Computed properties of AuCNS (R3m)

AuCNS was derived from CuCNS (R3m) by replacing Cu by Au.

Method
Our DFT code relaxed the cell in r2SCAN, with our DFT code's soft PAW datasets, plane waves to 500 eV, Gaussian smearing of 0.02 eV. That geometry also served for the hybrid HSE06 (our DFT code). A copy was also relaxed with PBEsol (our DFT code).

Computing times, on virtual CPUs of a shared AMD EPYC server
Method | k-points | One run
r2SCAN (our DFT code) | 9×9×9 | 59 s on 1 CPU
PBEsol (our DFT code) | 9×9×9 | 34 s on 1 CPU
MS2 (GPAW) | 9×9×9 | not given
HLE17 (VASP) | 9×9×9 | not given
B1WC (VASP) | 5×5×5 | not given
HSE06 (our DFT code) | 5×5×5 | 48 s on 1 CPU
RPA@r2SCAN (VASP) | n/a | not given
One run is the wall time to compute the 4-atom cell from scratch, at fixed geometry with those k-points, plus any analysis of its bands, orbitals and charges, which differs between methods. The RPA's time for a cell covers about twenty starts of its program, on the primitive cell and several k-meshes, which count as one run.

A machine-learned potential finds that this structure, once disturbed, distorts and gains at least 130 meV per atom. The formation energy's elemental references include diamond-cubic C and the S8 molecule.

Structure
The crystal is trigonal (R3m). Its primitive cell in POSCAR format:
AuCNS
1.0
-2.0396 3.5327 0
2.0396 3.5327 0
-2.0396 -1.1776 -5.8871
C N S Au
1 1 1 1
Direct
0.8129 0.3742 0.5612
0.8788 0.2423 0.3635
0.7193 0.5614 0.842
0.9966 0.0068 0.0102

Stability
At 0 K, r2SCAN finds it unstable, with imaginary vibration at the zone centre (down to 89i cm⁻¹). In r2SCAN it is unstable against its elements. The RPA's numerical error is about 5 meV per atom in a crystal with a clear gap and 15 in one without, or at times three times that, so it doesn't resolve smaller differences. In RPA@r2SCAN (VASP), at the r2SCAN geometry, this crystal's formation energy from the elements is 0.527 eV/atom.

Properties
Band gap (eV): r2SCAN gives 1.37, HSE06 gives 2.19, PBEsol gives 0.96
Formation energy (eV/atom): r2SCAN gives 0.437, PBEsol gives 0.469
Volume per atom (Å³): r2SCAN gives 21.21, PBEsol gives 20.64
Harmonic-mean electron mass (m_e): r2SCAN gives 0.523, PBEsol gives 0.482
Harmonic-mean hole mass (m_e): r2SCAN gives 0.60, PBEsol gives 0.52
Long-wavelength refractive index: r2SCAN gives 2.18, PBEsol gives 2.33

In r2SCAN the gap is indirect; the valence edge is mainly S p and Au d. HLE17 in the program VASP disagrees on the harmonic-mean electron mass, giving 0.656 m_e. The cohesive energies that follow leave out zero-point motion and spin-orbit coupling. Auxiliary-field quantum Monte Carlo (AFQMC, in our DFT code with VASP) gives a cohesive energy of 4.23 ± 0.05 eV/atom at the r2SCAN geometry, while PBEsol gives 4.71, r2SCAN gives 4.21, Hartree-Fock gives 2.18 and the RPA on Hartree-Fock's orbitals gives 3.70.